Relaxed structures: InGa4P2As3

One point defect at a time was put into InGa4P2As3: P-on-Ga antisite (next to 4 As); Li interstitial. The perfect cell has 50 atoms. Its lattice was held, and the atoms relaxed.

A neutral P-on-Ga antisite (next to 4 As) in InGa4P2As3 (I-4m2), 50-atom cell, relaxed in r2SCAN:
50
Lattice="-4.0076 8.0152 0 8.0152 4.0076 0 -2.0038 -6.0114 -14.1998" pbc="T T T"
In 6.008 -2.003 -14.193
In -2.004 2.004 -14.193
In 2.008 2.003 -14.193
P -2.008 -4.005 -12.65
P -2.002 -0.001 -12.649
P 2.008 -0.003 -12.65
P -2.005 4.008 -12.649
P 2.004 4.008 -12.646
Ga 0.004 0 -11.351
Ga -4.012 4.007 -11.351
Ga 4.008 0 -11.348
Ga -0.003 4.008 -11.347
Ga 4.01 4.007 -11.347
As 0 -2.004 -9.939
As -4.005 2.003 -9.933
As -0.002 2.005 -9.933
As 4.008 2.001 -9.929
As -0.001 6.014 -9.929
Ga -1.999 -1.991 -8.527
Ga -2.004 2.004 -8.519
Ga 1.999 2.013 -8.529
Ga -2.009 5.998 -8.527
Ga 2.009 6.003 -8.529
As -2.01 0.001 -7.1
As 1.937 -0.001 -7.133
As -1.998 4.007 -7.1
As 2.004 4.008 -7.105
As 2.07 8.017 -7.133
Ga -0.022 0.003 -5.671
P 4.008 0 -5.691
Ga -3.986 4.005 -5.671
Ga 0.004 4.007 -5.697
Ga 4.004 4.009 -5.697
As -0.003 2.012 -4.271
As -4.008 6.011 -4.269
As 4.011 6.004 -4.271
As 4.006 2.033 -4.237
As 0.002 5.982 -4.237
Ga -2.004 2.004 -2.851
Ga 1.986 2.001 -2.841
Ga -2.017 6.016 -2.84
Ga 2.021 6.014 -2.841
Ga 2.017 10.014 -2.84
P -2.006 4.008 -1.551
P 6.014 4.008 -1.551
P 2.004 4.008 -1.548
P -2.004 8.016 -1.543
P 2.004 8.014 -1.543
In -0.002 4.011 0
In 4.009 4.004 0

A neutral P-on-Ga antisite (next to 4 As) in InGa4P2As3 (I-4m2), 50-atom cell, relaxed in PBEsol:
50
Lattice="-4.0005 8.001 0 8.001 4.0005 0 -2.0003 -6.0008 -14.152" pbc="T T T"
In 5.993 -2 -14.146
In -2 2 -14.142
In 2.008 2 -14.146
P -2.003 -3.997 -12.614
P -1.999 -0.002 -12.611
P 2.003 -0.003 -12.614
P -2.002 4.002 -12.611
P 2 4.001 -12.609
Ga -0.004 -3.999 -11.319
Ga -3.999 0.004 -11.316
Ga 0.004 -0.002 -11.319
Ga 4.001 0 -11.32
Ga -0.001 3.997 -11.316
As 0 -2 -9.904
As -4.001 2.003 -9.901
As 0.001 1.997 -9.901
As 4.002 1.999 -9.904
As -0.002 6.002 -9.904
Ga -1.999 -1.985 -8.499
Ga -2 2 -8.493
Ga 2.001 2.01 -8.501
Ga -2.001 5.985 -8.499
Ga 1.999 5.991 -8.501
As -1.997 0.003 -7.075
As 1.954 -0.002 -7.096
As -2.004 3.997 -7.075
As 2 4.001 -7.081
As 2.047 8.003 -7.096
P 4.001 0 -5.671
Ga 0 4.008 -5.681
Ga 4.001 3.993 -5.681
Ga -0.015 0.008 -5.643
Ga -3.985 3.993 -5.643
As -0.005 2.018 -4.252
As 4.005 5.983 -4.252
As 3.998 2.009 -4.228
As -4.001 6.001 -4.249
As 0.002 5.992 -4.228
Ga -2 2 -2.833
Ga 1.98 1.994 -2.826
Ga -2.015 6.012 -2.824
Ga 2.02 6.007 -2.826
Ga 2.015 9.99 -2.824
P -1.999 4.004 -1.546
P 2 4.001 -1.545
P 5.999 3.997 -1.546
P -2.001 8.004 -1.53
P 2.001 7.998 -1.53
In 0 4.003 -0.002
In 4 3.998 -0.002

A neutral Li interstitial in InGa4P2As3 (I-4m2), 50-atom cell, relaxed in r2SCAN:
51
Lattice="-4.0076 8.0152 0 8.0152 4.0076 0 -2.0038 -6.0114 -14.1998" pbc="T T T"
P -2.005 -3.951 -12.694
P -1.992 0.034 -12.681
P 1.992 0.045 -12.681
P -2.004 4.047 -12.69
P 2.005 4.03 -12.694
Ga 0.034 -3.938 -11.37
Ga -3.971 0.007 -11.374
Ga 0 0.039 -11.376
Ga 3.971 0.071 -11.374
Ga -0.034 4.016 -11.37
Li 2.004 6.051 -11.36
As -0.005 -1.954 -9.95
As 0.005 2.033 -9.95
As -3.971 2.042 -9.925
As 4.008 2.043 -9.937
As -0.037 6.052 -9.925
Ga -2.002 -1.966 -8.532
Ga 1.958 -1.961 -8.497
Ga -1.958 2.039 -8.497
Ga 2.002 2.045 -8.532
Ga 2.004 6.051 -8.484
As -2.004 0.03 -7.114
As 2.004 0.049 -7.114
As -2.004 4.047 -7.108
As 2.003 4.037 -7.112
As 2.004 8.065 -7.112
Ga 0 0.039 -5.701
Ga 4.007 0.039 -5.702
Ga -4.011 4.045 -5.698
Ga 0.003 4.049 -5.698
Ga 4.008 4.047 -5.702
As 0.001 2.043 -4.296
As 4.008 2.043 -4.301
As -4.008 6.051 -4.296
As 0.003 6.051 -4.296
As 4.005 6.05 -4.296
Ga -2.005 2.044 -2.893
Ga 2.007 2.045 -2.891
Ga 6.008 2.041 -2.891
Ga -2.003 6.05 -2.893
Ga 2.004 6.051 -2.883
P -2.004 4.047 -1.589
P 2.013 4.044 -1.585
P 5.993 4.048 -1.597
P -1.986 8.054 -1.597
P 1.994 8.057 -1.585
In 0 0.039 -0.107
In 0.005 4.075 -0.065
In 4.003 8.027 -0.065
In 4.008 4.052 -0.033
In -0.001 8.05 -0.033

A neutral Li interstitial in InGa4P2As3 (I-4m2), 50-atom cell, relaxed in PBEsol:
51
Lattice="-4.0005 8.001 0 8.001 4.0005 0 -2.0003 -6.0008 -14.152" pbc="T T T"
P -2.001 -3.941 -12.659
P -2 4.04 -12.654
P 2.001 4.019 -12.659
P -1.99 0.035 -12.644
P 1.99 0.044 -12.644
Ga 0.032 -3.935 -11.339
Ga -3.967 0.01 -11.342
Ga 0 0.039 -11.345
Ga 3.967 0.069 -11.342
Ga -0.032 4.014 -11.339
Li 2 6.04 -11.328
As -0.006 -1.951 -9.924
As -3.959 2.038 -9.893
As 0.006 2.029 -9.924
As 4.001 2.039 -9.909
As -0.042 6.042 -9.893
Ga -1.998 -1.963 -8.507
Ga 1.949 -1.957 -8.468
Ga -1.949 2.035 -8.468
Ga 1.998 2.041 -8.507
Ga 2 6.04 -8.463
As -2 0.028 -7.089
As 2 0.05 -7.089
As -2 4.04 -7.081
As 2 4.03 -7.089
As 2.001 8.05 -7.089
Ga 0 0.039 -5.678
Ga 4.001 0.038 -5.681
Ga -4.005 4.038 -5.676
Ga 0.004 4.042 -5.676
Ga 4 4.04 -5.681
As 0.001 2.04 -4.276
As 4.001 2.039 -4.281
As -4.001 6.04 -4.276
As 0.003 6.041 -4.276
As 3.997 6.039 -4.276
Ga -2.001 2.04 -2.876
Ga 2.004 2.041 -2.874
Ga 5.997 2.038 -2.874
Ga -1.999 6.04 -2.876
Ga 2 6.04 -2.866
P -2 4.04 -1.58
P 2.011 4.037 -1.575
P 5.983 4.04 -1.585
P -1.982 8.04 -1.585
P 1.989 8.043 -1.575
In 0 0.039 -0.103
In 0.005 4.07 -0.067
In 3.996 8.01 -0.067
In 4.001 4.045 -0.032
In -0.001 8.035 -0.032
